Relaxed structures: Ta5Si3

Biaxial strain was applied to Ta5Si3 in the (001) plane. Positive strain is tensile. The atoms and the rest of the lattice relaxed, so that the only stress is the imposed one.

Ta5Si3 (I4/mcm), relaxed in LDA (VASP):
{"group": "I4/mcm", "cell": {"a": 6.477, "c": 11.756}, "sites": [["Si", "4a", 0, 0, 0.25], ["Si", "8h", 0.1303, 0.3697, 0], ["Ta", "4c", 0, 0, 0], ["Ta", "16l", 0.1646, 0.3354, 0.3496]]}

Ta5Si3 (I4/mcm), -1% biaxial strain in the (001) plane, relaxed in LDA (VASP):
{"group": "I4/mcm", "cell": {"a": 6.413, "c": 11.852}, "sites": [["Si", "4a", 0, 0, 0.25], ["Si", "8h", 0.1303, 0.3697, 0], ["Ta", "4c", 0, 0, 0], ["Ta", "16l", 0.1647, 0.3353, 0.3492]]}

Ta5Si3 (I4/mcm), -0.5% biaxial strain in the (001) plane, relaxed in LDA (VASP):
{"group": "I4/mcm", "cell": {"a": 6.445, "c": 11.803}, "sites": [["Si", "4a", 0, 0, 0.25], ["Si", "8h", 0.1303, 0.3697, 0], ["Ta", "4c", 0, 0, 0], ["Ta", "16l", 0.1646, 0.3354, 0.3494]]}

Ta5Si3 (I4/mcm), +0.5% biaxial strain in the (001) plane, relaxed in LDA (VASP):
{"group": "I4/mcm", "cell": {"a": 6.51, "c": 11.711}, "sites": [["Si", "4a", 0, 0, 0.25], ["Si", "8h", 0.1303, 0.3697, 0], ["Ta", "4c", 0, 0, 0], ["Ta", "16l", 0.1645, 0.3355, 0.3497]]}

Ta5Si3 (I4/mcm), +1% biaxial strain in the (001) plane, relaxed in LDA (VASP):
{"group": "I4/mcm", "cell": {"a": 6.542, "c": 11.667}, "sites": [["Si", "4a", 0, 0, 0.25], ["Si", "8h", 0.1304, 0.3696, 0], ["Ta", "4c", 0, 0, 0], ["Ta", "16l", 0.1645, 0.3355, 0.3498]]}

Ta5Si3 (I4/mcm), +1% biaxial strain in the (001) plane, other dimensions held, relaxed in LDA (VASP):
{"group": "I4/mcm", "cell": {"a": 6.542, "c": 11.756}, "sites": [["Si", "4a", 0, 0, 0.25], ["Si", "8h", 0.1304, 0.3696, 0], ["Ta", "4c", 0, 0, 0], ["Ta", "16l", 0.1646, 0.3354, 0.3498]]}
